Relaxed structures: Ti4AuZn

In Ti4AuZn, one Ti atom in 16 (next to 8 Ti and 4 Zn) was replaced by Zr, Nb or W. All runs used one cell of 24 atoms, in which the atoms and the lattice relaxed.

Ti4AuZn (P4/mmm), relaxed in PBEsol (our DFT code):
{"group": "P4/mmm", "cell": {"a": 2.998, "c": 10.744}, "sites": [["Au", "1a", 0, 0, 0], ["Ti", "2g", 0, 0, 0.3417], ["Ti", "2h", 0.5, 0.5, 0.1742], ["Zn", "1d", 0.5, 0.5, 0.5]]}

Ti4AuZn (P4/mmm), relaxed in N12 (VASP):
{"group": "P4/mmm", "cell": {"a": 2.983, "c": 10.943}, "sites": [["Au", "1a", 0, 0, 0], ["Ti", "2g", 0, 0, 0.341], ["Ti", "2h", 0.5, 0.5, 0.1747], ["Zn", "1d", 0.5, 0.5, 0.5]]}

Ti4AuZn (P4/mmm), relaxed in r2SCAN+SOC (our DFT code):
{"group": "P4/mmm", "cell": {"a": 3.033, "c": 10.737}, "sites": [["Au", "1a", 0, 0, 0], ["Ti", "2g", 0, 0, 0.3416], ["Ti", "2h", 0.5, 0.5, 0.173], ["Zn", "1d", 0.5, 0.5, 0.5]]}

Ti4AuZn (P4/mmm), relaxed in HSE06 (our DFT code):
{"group": "P4/mmm", "cell": {"a": 3.023, "c": 10.831}, "sites": [["Au", "1a", 0, 0, 0], ["Ti", "2g", 0, 0, 0.3393], ["Ti", "2h", 0.5, 0.5, 0.1737], ["Zn", "1d", 0.5, 0.5, 0.5]]}

Ti4AuZn (P4/mmm), relaxed in HISS (our DFT code):
{"group": "P4/mmm", "cell": {"a": 3.02, "c": 10.761}, "sites": [["Au", "1a", 0, 0, 0], ["Ti", "2g", 0, 0, 0.3393], ["Ti", "2h", 0.5, 0.5, 0.1738], ["Zn", "1d", 0.5, 0.5, 0.5]]}

Zr substituting for Ti (next to 8 Ti and 4 Zn) in Ti4AuZn (P4/mmm), 1 in 16, relaxed in r2SCAN (our DFT code):
{"group": "I4mm", "cell": {"a": 6.118, "c": 21.485}, "sites": [["Au", "2a", 0, 0, 0.5071], ["Au", "2a", 0, 0, 0.9913], ["Au", "4b", 0, 0.5, 0.4982], ["Ti", "2a", 0, 0, 0.3251], ["Ti", "2a", 0, 0, 0.6656], ["Ti", "2a", 0, 0, 0.8371], ["Ti", "4b", 0, 0.5, 0.1704], ["Ti", "4b", 0, 0.5, 0.3287], ["Ti", "8c", 0.2425, 0.2425, 0.4132], ["Ti", "8c", 0.2458, 0.2458, 0.0846], ["Zn", "8c", 0.2274, 0.2274, 0.7524], ["Zr", "2a", 0, 0, 0.178]]}

Zr substituting for Ti (next to 8 Ti and 4 Zn) in Ti4AuZn (P4/mmm), 1 in 16, relaxed in PBEsol (our DFT code):
{"group": "I4mm", "cell": {"a": 6.067, "c": 21.305}, "sites": [["Au", "2a", 0, 0, 0.5074], ["Au", "2a", 0, 0, 0.9909], ["Au", "4b", 0, 0.5, 0.4984], ["Ti", "2a", 0, 0, 0.3246], ["Ti", "2a", 0, 0, 0.6648], ["Ti", "2a", 0, 0, 0.8379], ["Ti", "4b", 0, 0.5, 0.1704], ["Ti", "4b", 0, 0.5, 0.3289], ["Ti", "8c", 0.2416, 0.2416, 0.4132], ["Ti", "8c", 0.2449, 0.2449, 0.0847], ["Zn", "8c", 0.2266, 0.2266, 0.7524], ["Zr", "2a", 0, 0, 0.1783]]}

Zr substituting for Ti (next to 8 Ti and 4 Zn) in Ti4AuZn (P4/mmm), 1 in 16, relaxed in N12 (VASP):
{"group": "I4mm", "cell": {"a": 6.061, "c": 21.526}, "sites": [["Au", "2a", 0, 0, 0.5076], ["Au", "2a", 0, 0, 0.9902], ["Au", "4b", 0, 0.5, 0.4985], ["Ti", "2a", 0, 0, 0.325], ["Ti", "2a", 0, 0, 0.6648], ["Ti", "2a", 0, 0, 0.8377], ["Ti", "4b", 0, 0.5, 0.1701], ["Ti", "4b", 0, 0.5, 0.3289], ["Ti", "8c", 0.241, 0.241, 0.4131], ["Ti", "8c", 0.2447, 0.2447, 0.0848], ["Zn", "8c", 0.2275, 0.2275, 0.7525], ["Zr", "2a", 0, 0, 0.1781]]}

Zr substituting for Ti (next to 8 Ti and 4 Zn) in Ti4AuZn (P4/mmm), 1 in 16, relaxed in r2SCAN+SOC (our DFT code):
{"group": "I4mm", "cell": {"a": 6.122, "c": 21.407}, "sites": [["Au", "2a", 0, 0, 0.5075], ["Au", "2a", 0, 0, 0.991], ["Au", "4b", 0, 0.5, 0.4982], ["Ti", "2a", 0, 0, 0.3252], ["Ti", "2a", 0, 0, 0.6651], ["Ti", "2a", 0, 0, 0.8375], ["Ti", "4b", 0, 0.5, 0.1702], ["Ti", "4b", 0, 0.5, 0.3289], ["Ti", "8c", 0.2422, 0.2422, 0.4137], ["Ti", "8c", 0.2455, 0.2455, 0.0841], ["Zn", "8c", 0.2271, 0.2271, 0.7524], ["Zr", "2a", 0, 0, 0.1779]]}

Zr substituting for Ti (next to 8 Ti and 4 Zn) in Ti4AuZn (P4/mmm), 1 in 16, relaxed in HSE06 (our DFT code):
{"group": "I4mm", "cell": {"a": 6.094, "c": 21.683}, "sites": [["Au", "2a", 0, 0, 0.5046], ["Au", "2a", 0, 0, 0.9942], ["Au", "4b", 0, 0.5, 0.4979], ["Ti", "2a", 0, 0, 0.3282], ["Ti", "2a", 0, 0, 0.6662], ["Ti", "2a", 0, 0, 0.8362], ["Ti", "4b", 0, 0.5, 0.1685], ["Ti", "4b", 0, 0.5, 0.3305], ["Ti", "8c", 0.2452, 0.2452, 0.4133], ["Ti", "8c", 0.2486, 0.2486, 0.0846], ["Zn", "8c", 0.2325, 0.2325, 0.7524], ["Zr", "2a", 0, 0, 0.1753]]}

Zr substituting for Ti (next to 8 Ti and 4 Zn) in Ti4AuZn (P4/mmm), 1 in 16, relaxed in HISS (our DFT code):
{"group": "I4mm", "cell": {"a": 6.087, "c": 21.557}, "sites": [["Au", "2a", 0, 0, 0.5043], ["Au", "2a", 0, 0, 0.9943], ["Au", "4b", 0, 0.5, 0.498], ["Ti", "2a", 0, 0, 0.3285], ["Ti", "2a", 0, 0, 0.6662], ["Ti", "2a", 0, 0, 0.8361], ["Ti", "4b", 0, 0.5, 0.1684], ["Ti", "4b", 0, 0.5, 0.3306], ["Ti", "8c", 0.2455, 0.2455, 0.4132], ["Ti", "8c", 0.249, 0.249, 0.0846], ["Zn", "8c", 0.2327, 0.2327, 0.7525], ["Zr", "2a", 0, 0, 0.1753]]}

Nb substituting for Ti (next to 8 Ti and 4 Zn) in Ti4AuZn (P4/mmm), 1 in 16, relaxed in r2SCAN (our DFT code):
{"group": "I4mm", "cell": {"a": 6.111, "c": 21.257}, "sites": [["Au", "2a", 0, 0, 0.5091], ["Au", "2a", 0, 0, 0.9902], ["Au", "4b", 0, 0.5, 0.4997], ["Nb", "2a", 0, 0, 0.1762], ["Ti", "2a", 0, 0, 0.3231], ["Ti", "2a", 0, 0, 0.6661], ["Ti", "2a", 0, 0, 0.8349], ["Ti", "4b", 0, 0.5, 0.172], ["Ti", "4b", 0, 0.5, 0.3284], ["Ti", "8c", 0.242, 0.242, 0.413], ["Ti", "8c", 0.2435, 0.2435, 0.0862], ["Zn", "8c", 0.2324, 0.2324, 0.7509]]}

Nb substituting for Ti (next to 8 Ti and 4 Zn) in Ti4AuZn (P4/mmm), 1 in 16, relaxed in PBEsol (our DFT code):
{"group": "I4mm", "cell": {"a": 6.061, "c": 21.085}, "sites": [["Au", "2a", 0, 0, 0.5093], ["Au", "2a", 0, 0, 0.9901], ["Au", "4b", 0, 0.5, 0.4996], ["Nb", "2a", 0, 0, 0.1769], ["Ti", "2a", 0, 0, 0.3226], ["Ti", "2a", 0, 0, 0.6651], ["Ti", "2a", 0, 0, 0.8358], ["Ti", "4b", 0, 0.5, 0.1718], ["Ti", "4b", 0, 0.5, 0.3285], ["Ti", "8c", 0.2411, 0.2411, 0.4129], ["Ti", "8c", 0.2425, 0.2425, 0.0863], ["Zn", "8c", 0.2309, 0.2309, 0.7509]]}

Nb substituting for Ti (next to 8 Ti and 4 Zn) in Ti4AuZn (P4/mmm), 1 in 16, relaxed in N12 (VASP):
{"group": "I4mm", "cell": {"a": 6.052, "c": 21.317}, "sites": [["Au", "2a", 0, 0, 0.5095], ["Au", "2a", 0, 0, 0.9893], ["Au", "4b", 0, 0.5, 0.4997], ["Nb", "2a", 0, 0, 0.1766], ["Ti", "2a", 0, 0, 0.3233], ["Ti", "2a", 0, 0, 0.6656], ["Ti", "2a", 0, 0, 0.8355], ["Ti", "4b", 0, 0.5, 0.1716], ["Ti", "4b", 0, 0.5, 0.3284], ["Ti", "8c", 0.2406, 0.2406, 0.4127], ["Ti", "8c", 0.2421, 0.2421, 0.0865], ["Zn", "8c", 0.2321, 0.2321, 0.751]]}

Nb substituting for Ti (next to 8 Ti and 4 Zn) in Ti4AuZn (P4/mmm), 1 in 16, relaxed in r2SCAN+SOC (our DFT code):
{"group": "I4mm", "cell": {"a": 6.12, "c": 21.147}, "sites": [["Au", "2a", 0, 0, 0.5093], ["Au", "2a", 0, 0, 0.99], ["Au", "4b", 0, 0.5, 0.4998], ["Nb", "2a", 0, 0, 0.1762], ["Ti", "2a", 0, 0, 0.323], ["Ti", "2a", 0, 0, 0.6657], ["Ti", "2a", 0, 0, 0.8353], ["Ti", "4b", 0, 0.5, 0.1718], ["Ti", "4b", 0, 0.5, 0.3286], ["Ti", "8c", 0.2419, 0.2419, 0.4134], ["Ti", "8c", 0.2433, 0.2433, 0.0857], ["Zn", "8c", 0.2321, 0.2321, 0.7509]]}

Nb substituting for Ti (next to 8 Ti and 4 Zn) in Ti4AuZn (P4/mmm), 1 in 16, relaxed in HSE06 (our DFT code):
{"group": "I4mm", "cell": {"a": 6.089, "c": 21.422}, "sites": [["Au", "2a", 0, 0, 0.5079], ["Au", "2a", 0, 0, 0.9912], ["Au", "4b", 0, 0.5, 0.5], ["Nb", "2a", 0, 0, 0.1735], ["Ti", "2a", 0, 0, 0.3259], ["Ti", "2a", 0, 0, 0.6667], ["Ti", "2a", 0, 0, 0.8344], ["Ti", "4b", 0, 0.5, 0.1707], ["Ti", "4b", 0, 0.5, 0.3298], ["Ti", "8c", 0.2439, 0.2439, 0.4128], ["Ti", "8c", 0.2456, 0.2456, 0.0863], ["Zn", "8c", 0.2361, 0.2361, 0.7508]]}

Nb substituting for Ti (next to 8 Ti and 4 Zn) in Ti4AuZn (P4/mmm), 1 in 16, relaxed in HISS (our DFT code):
{"group": "I4mm", "cell": {"a": 6.082, "c": 21.284}, "sites": [["Au", "2a", 0, 0, 0.5078], ["Au", "2a", 0, 0, 0.9913], ["Au", "4b", 0, 0.5, 0.0001], ["Nb", "2a", 0, 0, 0.1736], ["Ti", "2a", 0, 0, 0.3258], ["Ti", "2a", 0, 0, 0.6669], ["Ti", "2a", 0, 0, 0.8341], ["Ti", "4b", 0, 0.5, 0.1708], ["Ti", "4b", 0, 0.5, 0.3297], ["Ti", "8c", 0.2442, 0.2442, 0.4127], ["Ti", "8c", 0.2461, 0.2461, 0.0863], ["Zn", "8c", 0.2364, 0.2364, 0.7509]]}

W substituting for Ti (next to 8 Ti and 4 Zn) in Ti4AuZn (P4/mmm), 1 in 16, relaxed in r2SCAN (our DFT code):
{"group": "I4mm", "cell": {"a": 6.113, "c": 21.045}, "sites": [["Au", "2a", 0, 0, 0.5101], ["Au", "2a", 0, 0, 0.99], ["Au", "4b", 0, 0.5, 0.001], ["Ti", "2a", 0, 0, 0.3225], ["Ti", "2a", 0, 0, 0.6671], ["Ti", "2a", 0, 0, 0.8319], ["Ti", "4b", 0, 0.5, 0.173], ["Ti", "4b", 0, 0.5, 0.3285], ["Ti", "8c", 0.2424, 0.2424, 0.0875], ["Ti", "8c", 0.2426, 0.2426, 0.4128], ["W", "2a", 0, 0, 0.1734], ["Zn", "8c", 0.2401, 0.2401, 0.7496]]}

W substituting for Ti (next to 8 Ti and 4 Zn) in Ti4AuZn (P4/mmm), 1 in 16, relaxed in PBEsol (our DFT code):
{"group": "I4mm", "cell": {"a": 6.065, "c": 20.873}, "sites": [["Au", "2a", 0, 0, 0.5103], ["Au", "2a", 0, 0, 0.9899], ["Au", "4b", 0, 0.5, 0.0006], ["Ti", "2a", 0, 0, 0.3217], ["Ti", "2a", 0, 0, 0.6659], ["Ti", "2a", 0, 0, 0.8331], ["Ti", "4b", 0, 0.5, 0.1728], ["Ti", "4b", 0, 0.5, 0.3286], ["Ti", "8c", 0.241, 0.241, 0.0877], ["Ti", "8c", 0.2415, 0.2415, 0.4127], ["W", "2a", 0, 0, 0.1749], ["Zn", "8c", 0.2371, 0.2371, 0.7497]]}

W substituting for Ti (next to 8 Ti and 4 Zn) in Ti4AuZn (P4/mmm), 1 in 16, relaxed in N12 (VASP):
{"group": "I4mm", "cell": {"a": 6.054, "c": 21.127}, "sites": [["Au", "2a", 0, 0, 0.5103], ["Au", "2a", 0, 0, 0.9894], ["Au", "4b", 0, 0.5, 0.0013], ["Ti", "2a", 0, 0, 0.3234], ["Ti", "2a", 0, 0, 0.667], ["Ti", "2a", 0, 0, 0.8321], ["Ti", "4b", 0, 0.5, 0.1731], ["Ti", "4b", 0, 0.5, 0.3284], ["Ti", "8c", 0.2411, 0.2411, 0.088], ["Ti", "8c", 0.2417, 0.2417, 0.4125], ["W", "2a", 0, 0, 0.1724], ["Zn", "8c", 0.2405, 0.2405, 0.7495]]}

W substituting for Ti (next to 8 Ti and 4 Zn) in Ti4AuZn (P4/mmm), 1 in 16, relaxed in r2SCAN+SOC (our DFT code):
{"group": "I4mm", "cell": {"a": 6.125, "c": 20.911}, "sites": [["Au", "2a", 0, 0, 0.5102], ["Au", "2a", 0, 0, 0.9896], ["Au", "4b", 0, 0.5, 0.0012], ["Ti", "2a", 0, 0, 0.3223], ["Ti", "2a", 0, 0, 0.6667], ["Ti", "2a", 0, 0, 0.8324], ["Ti", "4b", 0, 0.5, 0.1728], ["Ti", "4b", 0, 0.5, 0.3287], ["Ti", "8c", 0.242, 0.242, 0.087], ["Ti", "8c", 0.2423, 0.2423, 0.4133], ["W", "2a", 0, 0, 0.1738], ["Zn", "8c", 0.2393, 0.2393, 0.7495]]}

W substituting for Ti (next to 8 Ti and 4 Zn) in Ti4AuZn (P4/mmm), 1 in 16, relaxed in HSE06 (our DFT code):
{"group": "I4mm", "cell": {"a": 6.081, "c": 21.289}, "sites": [["Au", "2a", 0, 0, 0.5086], ["Au", "2a", 0, 0, 0.9906], ["Au", "4b", 0, 0.5, 0.0018], ["Ti", "2a", 0, 0, 0.3258], ["Ti", "2a", 0, 0, 0.6677], ["Ti", "2a", 0, 0, 0.8315], ["Ti", "4b", 0, 0.5, 0.1721], ["Ti", "4b", 0, 0.5, 0.3299], ["Ti", "8c", 0.2447, 0.2447, 0.0873], ["Ti", "8c", 0.2448, 0.2448, 0.4127], ["W", "2a", 0, 0, 0.1699], ["Zn", "8c", 0.2441, 0.2441, 0.7495]]}

W substituting for Ti (next to 8 Ti and 4 Zn) in Ti4AuZn (P4/mmm), 1 in 16, relaxed in HISS (our DFT code):
{"group": "I4mm", "cell": {"a": 6.075, "c": 21.137}, "sites": [["Au", "2a", 0, 0, 0.5085], ["Au", "2a", 0, 0, 0.9904], ["Au", "4b", 0, 0.5, 0.0021], ["Ti", "2a", 0, 0, 0.3253], ["Ti", "2a", 0, 0, 0.6677], ["Ti", "2a", 0, 0, 0.8317], ["Ti", "4b", 0, 0.5, 0.1722], ["Ti", "4b", 0, 0.5, 0.3298], ["Ti", "8c", 0.2448, 0.2448, 0.4126], ["Ti", "8c", 0.245, 0.245, 0.0873], ["W", "2a", 0, 0, 0.1703], ["Zn", "8c", 0.2436, 0.2436, 0.7496]]}
